Relaxed structures: InGaAs2

In InGaAs2, every As atom was replaced by N, P or Sb. Each began in the structure of InGaAs2, and the atoms and the lattice relaxed within its symmetry.

InGaP2 (P3m1), held on the lattice of InGaAs2, relaxed in PBEsol (VASP):
{"group": "P3m1", "cell": {"a": 4.143, "c": 6.849}, "sites": [["Ga", "1b", "1/3", "2/3", 0.0017], ["In", "1c", "2/3", "1/3", 0.4997], ["P", "1b", "1/3", "2/3", 0.3592], ["P", "1c", "2/3", "1/3", 0.8873]]}
